Relaxed structures: Nb3WC4

In Nb3WC4, one W atom in 4 was replaced by Mo or Ta. All runs used one cell of 32 atoms, in which the atoms and the lattice relaxed.

Nb3WC4 (R-3m), relaxed in BEEF-vdW (VASP):
{"group": "R-3m", "cell": {"a": 3.153, "c": 30.848}, "sites": [["C", "6c", 0, 0, 0.1243], ["C", "6c", 0, 0, 0.3731], ["Nb", "3b", 0, 0, 0.5], ["Nb", "6c", 0, 0, 0.2508], ["W", "3a", 0, 0, 0]]}

Nb3WC4 (R-3m), relaxed in r2SCAN+SOC (our DFT code):
{"group": "R-3m", "cell": {"a": 3.148, "c": 30.789}, "sites": [["C", "6c", 0, 0, 0.1243], ["C", "6c", 0, 0, 0.3729], ["Nb", "3b", 0, 0, 0.5], ["Nb", "6c", 0, 0, 0.2509], ["W", "3a", 0, 0, 0]]}

Nb3WC4 (R-3m), relaxed in HSE06 (our DFT code):
{"group": "R-3m", "cell": {"a": 3.129, "c": 30.604}, "sites": [["C", "6c", 0, 0, 0.1243], ["C", "6c", 0, 0, 0.3732], ["Nb", "3b", 0, 0, 0.5], ["Nb", "6c", 0, 0, 0.2509], ["W", "3a", 0, 0, 0]]}

Mo substituting for W in Nb3WC4 (R-3m), 1 in 4, relaxed in r2SCAN (our DFT code):
{"group": "R-3m", "cell": {"a": 6.296, "c": 30.793}, "sites": [["C", "6c", 0, 0, 0.1243], ["C", "6c", 0, 0, 0.373], ["C", "18h", 0.0008, 0.5004, 0.1242], ["C", "18h", 0.0034, 0.5017, 0.3732], ["Mo", "3a", 0, 0, 0], ["Nb", "3b", 0, 0, 0.5], ["Nb", "6c", 0, 0, 0.25], ["Nb", "9d", 0, 0.5, 0.5], ["Nb", "18h", 0.002, 0.501, 0.7488], ["W", "9e", 0, 0.5, 0]]}

Mo substituting for W in Nb3WC4 (R-3m), 1 in 4, relaxed in PBEsol (our DFT code):
{"group": "R-3m", "cell": {"a": 6.255, "c": 30.591}, "sites": [["C", "6c", 0, 0, 0.1243], ["C", "6c", 0, 0, 0.3731], ["C", "18h", 0.0006, 0.5003, 0.1243], ["C", "18h", 0.0025, 0.5013, 0.3732], ["Mo", "3a", 0, 0, 0], ["Nb", "3b", 0, 0, 0.5], ["Nb", "6c", 0, 0, 0.2502], ["Nb", "9d", 0, 0.5, 0.5], ["Nb", "18h", 0.0014, 0.5007, 0.7489], ["W", "9e", 0, 0.5, 0]]}

Mo substituting for W in Nb3WC4 (R-3m), 1 in 4, relaxed in BEEF-vdW (VASP):
{"group": "R-3m", "cell": {"a": 6.306, "c": 30.844}, "sites": [["C", "6c", 0, 0, 0.1243], ["C", "6c", 0, 0, 0.3732], ["C", "18h", 0.0008, 0.5004, 0.1243], ["C", "18h", 0.0031, 0.5016, 0.3733], ["Mo", "3a", 0, 0, 0], ["Nb", "3b", 0, 0, 0.5], ["Nb", "6c", 0, 0, 0.2499], ["Nb", "9d", 0, 0.5, 0.5], ["Nb", "18h", 0.0019, 0.5009, 0.749], ["W", "9e", 0, 0.5, 0]]}

Mo substituting for W in Nb3WC4 (R-3m), 1 in 4, relaxed in r2SCAN+SOC (our DFT code):
{"group": "R-3m", "cell": {"a": 6.297, "c": 30.784}, "sites": [["C", "6c", 0, 0, 0.1243], ["C", "6c", 0, 0, 0.373], ["C", "18h", 0.0008, 0.5004, 0.1242], ["C", "18h", 0.0034, 0.5017, 0.3732], ["Mo", "3a", 0, 0, 0], ["Nb", "3b", 0, 0, 0.5], ["Nb", "6c", 0, 0, 0.25], ["Nb", "9d", 0, 0.5, 0.5], ["Nb", "18h", 0.0018, 0.5009, 0.7488], ["W", "9e", 0, 0.5, 0]]}

Mo substituting for W in Nb3WC4 (R-3m), 1 in 4, relaxed in HSE06 (our DFT code):
{"group": "R-3m", "cell": {"a": 6.257, "c": 30.602}, "sites": [["C", "6c", 0, 0, 0.1243], ["C", "6c", 0, 0, 0.3732], ["C", "18h", 0.0009, 0.5004, 0.1242], ["C", "18h", 0.0031, 0.5015, 0.3733], ["Mo", "3a", 0, 0, 0], ["Nb", "3b", 0, 0, 0.5], ["Nb", "6c", 0, 0, 0.2499], ["Nb", "9d", 0, 0.5, 0.5], ["Nb", "18h", 0.0021, 0.5011, 0.7488], ["W", "9e", 0, 0.5, 0]]}

Ta substituting for W in Nb3WC4 (R-3m), 1 in 4, relaxed in r2SCAN (our DFT code):
{"group": "R-3m", "cell": {"a": 6.303, "c": 30.873}, "sites": [["C", "6c", 0, 0, 0.1245], ["C", "6c", 0, 0, 0.3731], ["C", "18h", 0, 0.5, 0.1245], ["C", "18h", 0.0012, 0.5006, 0.3735], ["Nb", "3b", 0, 0, 0.5], ["Nb", "6c", 0, 0, 0.2513], ["Nb", "9d", 0, 0.5, 0.5], ["Nb", "18h", 0.0011, 0.5006, 0.2504], ["Ta", "3a", 0, 0, 0], ["W", "9e", 0, 0.5, 0]]}

Ta substituting for W in Nb3WC4 (R-3m), 1 in 4, relaxed in PBEsol (our DFT code):
{"group": "R-3m", "cell": {"a": 6.261, "c": 30.673}, "sites": [["C", "6c", 0, 0, 0.1246], ["C", "6c", 0, 0, 0.3733], ["C", "18h", 0.0001, 0.5001, 0.1245], ["C", "18h", 0.0018, 0.5009, 0.3736], ["Nb", "3b", 0, 0, 0.5], ["Nb", "6c", 0, 0, 0.251], ["Nb", "9d", 0, 0.5, 0.5], ["Nb", "18h", 0.0005, 0.5002, 0.2504], ["Ta", "3a", 0, 0, 0], ["W", "9e", 0, 0.5, 0]]}

Ta substituting for W in Nb3WC4 (R-3m), 1 in 4, relaxed in BEEF-vdW (VASP):
{"group": "R-3m", "cell": {"a": 6.313, "c": 30.912}, "sites": [["C", "6c", 0, 0, 0.1246], ["C", "6c", 0, 0, 0.3733], ["C", "18h", 0, 0.5, 0.1245], ["C", "18h", 0.0013, 0.5007, 0.3737], ["Nb", "3b", 0, 0, 0.5], ["Nb", "6c", 0, 0, 0.2512], ["Nb", "9d", 0, 0.5, 0.5], ["Nb", "18h", 0.0008, 0.5004, 0.2504], ["Ta", "3a", 0, 0, 0], ["W", "9e", 0, 0.5, 0]]}

Ta substituting for W in Nb3WC4 (R-3m), 1 in 4, relaxed in r2SCAN+SOC (our DFT code):
{"group": "R-3m", "cell": {"a": 6.303, "c": 30.856}, "sites": [["C", "6c", 0, 0, 0.1245], ["C", "6c", 0, 0, 0.3731], ["C", "18h", 0, 0.5, 0.1244], ["C", "18h", 0.0011, 0.5006, 0.3735], ["Nb", "3b", 0, 0, 0.5], ["Nb", "6c", 0, 0, 0.2514], ["Nb", "9d", 0, 0.5, 0.5], ["Nb", "18h", 0.0011, 0.5006, 0.2504], ["Ta", "3a", 0, 0, 0], ["W", "9e", 0, 0.5, 0]]}

Ta substituting for W in Nb3WC4 (R-3m), 1 in 4, relaxed in HSE06 (our DFT code):
{"group": "R-3m", "cell": {"a": 6.264, "c": 30.69}, "sites": [["C", "6c", 0, 0, 0.1245], ["C", "6c", 0, 0, 0.3733], ["C", "18h", 0, 0.5, 0.8755], ["C", "18h", 0.0012, 0.5006, 0.3737], ["Nb", "3b", 0, 0, 0.5], ["Nb", "6c", 0, 0, 0.2513], ["Nb", "9d", 0, 0.5, 0.5], ["Nb", "18h", 0.0014, 0.5007, 0.2504], ["Ta", "3a", 0, 0, 0], ["W", "9e", 0, 0.5, 0]]}
